Relaxed structures: HfSi2

Films of HfSi2 with (001) faces were cut to different thicknesses. Each has the bulk's composition, and bare surfaces. The in-plane lattice was held at the bulk's, and all atoms relaxed.

The (001) surface of HfSi2 (Cmcm), 3.7 Å film, relaxed in PBE (VASP):
6
Lattice="3.6822 0 0 -1.8411 7.2989 0 0 0 14.8279" pbc="T T F"
Si 0 6.769 6.334
Hf 0 1.445 6.688
Si 1.841 3.488 6.686
Si 0 3.811 8.142
Hf 1.841 5.854 8.14
Si 1.841 0.53 8.494

The (001) surface of HfSi2 (Cmcm), 5.5 Å film, relaxed in PBE (VASP):
9
Lattice="3.6822 0 0 -1.8411 7.2989 0 0 0 16.6558" pbc="T T F"
Si 0 6.699 6.392
Hf 0 1.457 6.536
Si 1.841 3.557 6.595
Si 1.841 0.771 8.328
Si 0 3.598 8.328
Hf 1.841 5.793 8.328
Hf 0 1.457 10.12
Si 1.841 3.557 10.061
Si 0 6.699 10.264

The (001) surface of HfSi2 (Cmcm), 7.3 Å film, relaxed in PBE (VASP):
12
Lattice="3.6822 0 0 -1.8411 7.2989 0 0 0 18.4837" pbc="T T F"
Si 0 6.781 6.372
Hf 0 1.493 6.586
Si 1.841 3.601 6.587
Hf 1.841 5.818 8.235
Si 0 3.632 8.268
Si 1.841 0.81 8.366
Si 0 6.489 10.118
Hf 0 1.481 10.248
Si 1.841 3.667 10.216
Si 0 3.698 11.897
Hf 1.841 5.806 11.898
Si 1.841 0.518 12.112

The (001) surface of HfSi2 (Cmcm), 9.1 Å film, relaxed in PBE (VASP):
15
Lattice="3.6822 0 0 -1.8411 7.2989 0 0 0 20.3116" pbc="T T F"
Si 0 6.731 6.36
Hf 0 1.48 6.587
Si 1.841 3.58 6.574
Si 1.841 0.741 8.342
Si 0 3.626 8.279
Hf 1.841 5.781 8.257
Hf 0 1.508 10.156
Si 1.841 3.644 10.156
Si 0 6.456 10.156
Si 1.841 0.741 11.969
Si 0 3.626 12.032
Hf 1.841 5.781 12.055
Hf 0 1.48 13.725
Si 1.841 3.58 13.737
Si 0 6.731 13.952
